Orthorhombic CaMg2Te3 from first principles

CaMg2Te3 was modelled from MgTe (P63mc) by replacing 33.3% of the Mg by Ca in an ordered pattern.

Method
r2SCAN: meta-GGA DFT (VASP), gave the structure
HSE06: hybrid DFT (VASP), at the r2SCAN geometry
PBEsol: plane-wave DFT (VASP), relaxed for itself

Computing times, on virtual CPUs of a shared Intel Xeon server
Method | k-points | One run
r2SCAN (VASP) | 4×4×4 | 4.5 min on 2 CPUs
PBEsol (VASP) | 4×4×4 | 3.5 min on 1 CPU
HSE06 (VASP) | 2×2×2 | 5.7 min on 2 CPUs
HSEsol (VASP) | 2×2×2 | 5.5 min on 2 CPUs
One run is the wall time to compute the 12-atom cell from scratch, at fixed geometry with those k-points, plus any analysis of its bands, orbitals and charges, which differs between methods.

The cell's proportions changed by 33% as it relaxed. A machine-learned potential finds that this structure, once disturbed, distorts and gains at least 17 meV per atom. Spin-orbit coupling is left out of the properties listed below, though the crystal holds Te.

Structure
data_CaMg2Te3
_symmetry_space_group_name_H-M 'Cmcm'
_symmetry_Int_Tables_number 63
_cell_length_a 15.065
_cell_length_b 8.741
_cell_length_c 6.258
_cell_angle_alpha 90
_cell_angle_beta 90
_cell_angle_gamma 90
loop_
_atom_site_label
_atom_site_fract_x
_atom_site_fract_y
_atom_site_fract_z
Mg1 0.3313 0.3339 0.25
Ca1 0 0.3266 0.25
Te1 0.1776 0.154 0.25
Te2 0 0.6858 0.25

Ca has 5 Te at 3.07 to 3.14 Å; Mg has 5 Te at 2.80 to 3.13 Å.

Properties
Property | r2SCAN | HSE06 | PBEsol
Band gap (eV) | 1.99 | 2.17 | 1.48
Formation energy (eV/atom) | −1.226 | n/a | −1.003
Volume per atom (Å³) | 34.34 | n/a | 33.60
Bulk modulus (GPa) | n/a | n/a | 36
Harmonic-mean electron mass (m_e) | 0.554 | n/a | 0.526
Harmonic-mean hole mass (m_e) | 0.36 | n/a | 0.30

In r2SCAN the gap is direct in this ordered cell; the valence edge is mainly Te p.

Stability
At 0 K, PBEsol finds no imaginary vibration at the zone centre.